Relaxed structures: KMgPCl6

Biaxial strain was applied to KMgPCl6 in the (10-10) plane. Positive strain is tensile. Indices refer to the conventional cell of the ordered crystal (P312). The atoms and the rest of the lattice relaxed, so that the only stress is the imposed one.

KMgPCl6 (P312), relaxed in vdW-DF3-opt1 (Quantum ESPRESSO):
{"group": "P312", "cell": {"a": 6.365, "c": 6.681}, "sites": [["Cl", "6l", 0.374, 0.0072, 0.2891], ["K", "1a", 0, 0, 0], ["Mg", "1d", "1/3", "2/3", 0.5], ["P", "1f", "2/3", "1/3", 0.5]]}

KMgPCl6 (P312), relaxed in LDA (CP2K):
{"group": "P312", "cell": {"a": 6.288, "c": 6.645}, "sites": [["Cl", "6l", 0.3742, 0.0105, 0.2889], ["K", "1a", 0, 0, 0], ["Mg", "1d", "1/3", "2/3", 0.5], ["P", "1f", "2/3", "1/3", 0.5]]}

KMgPCl6 (P312), +1.2% biaxial strain in the (10-10) plane, relaxed in r2SCAN (our DFT code):
{"group": "C2", "cell": {"a": 6.463, "b": 10.953, "c": 7.036, "beta": 90.0}, "sites": [["Cl", "4c", 0.1353, 0.5073, 0.6926], ["Cl", "4c", 0.1884, 0.8161, 0.7041], ["Cl", "4c", 0.1942, 0.1807, 0.7017], ["K", "2a", 0, 0.9984, 0], ["Mg", "2b", 0, 0.329, 0.5], ["P", "2b", 0, 0.6644, 0.5]]}

KMgPCl6 (P312), +1.2% biaxial strain in the (10-10) plane, relaxed in PBEsol (our DFT code):
{"group": "C2", "cell": {"a": 6.417, "b": 10.887, "c": 7.031, "beta": 90.0}, "sites": [["Cl", "4c", 0.1326, 0.4946, 0.3028], ["Cl", "4c", 0.1799, 0.185, 0.3009], ["Cl", "4c", 0.1936, 0.8193, 0.3013], ["K", "2a", 0, 0.0004, 0], ["Mg", "2b", 0, 0.6684, 0.5], ["P", "2b", 0, 0.3333, 0.5]]}

KMgPCl6 (P312), +1.2% biaxial strain in the (10-10) plane, relaxed in vdW-DF3-opt1 (Quantum ESPRESSO):
{"group": "C2", "cell": {"a": 6.442, "b": 10.917, "c": 6.758, "beta": 90.0}, "sites": [["Cl", "4c", 0.1312, 0.5043, 0.707], ["Cl", "4c", 0.1831, 0.8144, 0.7093], ["Cl", "4c", 0.1932, 0.1824, 0.709], ["K", "2a", 0, 0.9997, 0], ["Mg", "2b", 0, 0.3315, 0.5], ["P", "2b", 0, 0.6666, 0.5]]}

KMgPCl6 (P312), +1.2% biaxial strain in the (10-10) plane, relaxed in LDA (CP2K):
{"group": "C2", "cell": {"a": 6.363, "b": 10.787, "c": 6.724, "beta": 90.0}, "sites": [["Cl", "4c", 0.1324, 0.4946, 0.2916], ["Cl", "4c", 0.1781, 0.1856, 0.2917], ["Cl", "4c", 0.1944, 0.8194, 0.2918], ["K", "2a", 0, 0.0004, 0], ["Mg", "2b", 0, 0.6673, 0.5], ["P", "2b", 0, 0.333, 0.5]]}

KMgPCl6 (P312), +2.4% biaxial strain in the (10-10) plane, relaxed in r2SCAN (our DFT code):
{"group": "C2", "cell": {"a": 6.54, "b": 10.867, "c": 7.12, "beta": 90.0}, "sites": [["Cl", "4c", 0.1366, 0.5098, 0.6857], ["Cl", "4c", 0.1979, 0.18, 0.7013], ["Cl", "4c", 0.1979, 0.8175, 0.7065], ["K", "2a", 0, 0.9971, 0], ["Mg", "2b", 0, 0.3253, 0.5], ["P", "2b", 0, 0.663, 0.5]]}

KMgPCl6 (P312), +2.4% biaxial strain in the (10-10) plane, relaxed in PBEsol (our DFT code):
{"group": "C2", "cell": {"a": 6.493, "b": 10.799, "c": 7.114, "beta": 90.0}, "sites": [["Cl", "4c", 0.1326, 0.4938, 0.3066], ["Cl", "4c", 0.1834, 0.1838, 0.302], ["Cl", "4c", 0.1961, 0.82, 0.3031], ["K", "2a", 0, 0.0011, 0], ["Mg", "2b", 0, 0.6703, 0.5], ["P", "2b", 0, 0.3334, 0.5]]}

KMgPCl6 (P312), +2.4% biaxial strain in the (10-10) plane, relaxed in vdW-DF3-opt1 (Quantum ESPRESSO):
{"group": "C2", "cell": {"a": 6.518, "b": 10.817, "c": 6.838, "beta": 90.0}, "sites": [["Cl", "4c", 0.1321, 0.495, 0.2969], ["Cl", "4c", 0.1866, 0.1842, 0.2921], ["Cl", "4c", 0.1957, 0.8186, 0.2931], ["K", "2a", 0, 0.0005, 0], ["Mg", "2b", 0, 0.6704, 0.5], ["P", "2b", 0, 0.3334, 0.5]]}

KMgPCl6 (P312), +2.4% biaxial strain in the (10-10) plane, relaxed in LDA (CP2K):
{"group": "C2", "cell": {"a": 6.439, "b": 10.671, "c": 6.803, "beta": 90.0}, "sites": [["Cl", "4c", 0.1346, 0.494, 0.297], ["Cl", "4c", 0.1819, 0.1838, 0.2935], ["Cl", "4c", 0.1981, 0.8202, 0.2923], ["K", "2a", 0, 0.0003, 0], ["Mg", "2b", 0, 0.6708, 0.5], ["P", "2b", 0, 0.3329, 0.5]]}

KMgPCl6 (P312), +3.6% biaxial strain in the (10-10) plane, relaxed in r2SCAN (our DFT code) (doubtful: two programs disagree under PBEsol):
{"group": "C2", "cell": {"a": 6.616, "b": 10.795, "c": 7.203, "beta": 90.0}, "sites": [["Cl", "4c", 0.1367, 0.5115, 0.6805], ["Cl", "4c", 0.2009, 0.1796, 0.7002], ["Cl", "4c", 0.2057, 0.8186, 0.708], ["K", "2a", 0, 0.996, 0], ["Mg", "2b", 0, 0.3223, 0.5], ["P", "2b", 0, 0.6623, 0.5]]}

KMgPCl6 (P312), +3.6% biaxial strain in the (10-10) plane, relaxed in PBEsol (our DFT code) (doubtful: two programs disagree under PBEsol):
{"group": "C2", "cell": {"a": 6.569, "b": 10.717, "c": 7.198, "beta": 90.0}, "sites": [["Cl", "4c", 0.1324, 0.4928, 0.3107], ["Cl", "4c", 0.1878, 0.1828, 0.3026], ["Cl", "4c", 0.1987, 0.8205, 0.3047], ["K", "2a", 0, 0.0021, 0], ["Mg", "2b", 0, 0.6723, 0.5], ["P", "2b", 0, "1/3", 0.5]]}

KMgPCl6 (P312), +3.6% biaxial strain in the (10-10) plane, relaxed in vdW-DF3-opt1 (Quantum ESPRESSO):
{"group": "C2", "cell": {"a": 6.595, "b": 10.724, "c": 6.918, "beta": 90.0}, "sites": [["Cl", "4c", 0.1325, 0.4943, 0.3008], ["Cl", "4c", 0.1904, 0.183, 0.2932], ["Cl", "4c", 0.1981, 0.8195, 0.295], ["K", "2a", 0, 0.0008, 0], ["Mg", "2b", 0, 0.6724, 0.5], ["P", "2b", 0, 0.3333, 0.5]]}

KMgPCl6 (P312), +3.6% biaxial strain in the (10-10) plane, relaxed in LDA (CP2K):
{"group": "C2", "cell": {"a": 6.514, "b": 10.575, "c": 6.883, "beta": 90.0}, "sites": [["Cl", "4c", 0.1347, 0.4936, 0.3001], ["Cl", "4c", 0.1842, 0.1823, 0.2956], ["Cl", "4c", 0.2003, 0.821, 0.2945], ["K", "2a", 0, 0.0011, 0], ["Mg", "2b", 0, 0.6724, 0.5], ["P", "2b", 0, 0.3325, 0.5]]}

KMgPCl6 (P312), +3.6% biaxial strain in the (10-10) plane, other dimensions held, relaxed in r2SCAN (our DFT code):
{"group": "C2", "cell": {"a": 6.616, "b": 11.062, "c": 7.203, "beta": 90.0}, "sites": [["Cl", "4c", 0.1351, 0.5133, 0.6796], ["Cl", "4c", 0.1996, 0.18, 0.6994], ["Cl", "4c", 0.2064, 0.818, 0.7068], ["K", "2a", 0, 0.9948, 0], ["Mg", "2b", 0, 0.3222, 0.5], ["P", "2b", 0, 0.6603, 0.5]]}

KMgPCl6 (P312), +3.6% biaxial strain in the (10-10) plane, other dimensions held, relaxed in PBEsol (our DFT code):
{"group": "C2", "cell": {"a": 6.569, "b": 10.983, "c": 7.198, "beta": 90.0}, "sites": [["Cl", "4c", 0.1299, 0.4929, 0.3102], ["Cl", "4c", 0.1847, 0.1854, 0.3048], ["Cl", "4c", 0.1973, 0.8188, 0.3062], ["K", "2a", 0, 0.0019, 0], ["Mg", "2b", 0, 0.6702, 0.5], ["P", "2b", 0, 0.3337, 0.5]]}

KMgPCl6 (P312), +3.6% biaxial strain in the (10-10) plane, other dimensions held, relaxed in vdW-DF3-opt1 (Quantum ESPRESSO):
{"group": "C2", "cell": {"a": 6.595, "b": 11.026, "c": 6.918, "beta": 90.0}, "sites": [["Cl", "4c", 0.1297, 0.4943, 0.3006], ["Cl", "4c", 0.1865, 0.1855, 0.2956], ["Cl", "4c", 0.1961, 0.8178, 0.2966], ["K", "2a", 0, 0.001, 0], ["Mg", "2b", 0, 0.6701, 0.5], ["P", "2b", 0, 0.3339, 0.5]]}

KMgPCl6 (P312), +3.6% biaxial strain in the (10-10) plane, other dimensions held, relaxed in LDA (CP2K):
{"group": "C2", "cell": {"a": 6.514, "b": 10.891, "c": 6.883, "beta": 90.0}, "sites": [["Cl", "4c", 0.1315, 0.4934, 0.2999], ["Cl", "4c", 0.1808, 0.1854, 0.2973], ["Cl", "4c", 0.1979, 0.8193, 0.2968], ["K", "2a", 0, 0.0009, 0], ["Mg", "2b", 0, 0.6697, 0.5], ["P", "2b", 0, 0.3332, 0.5]]}
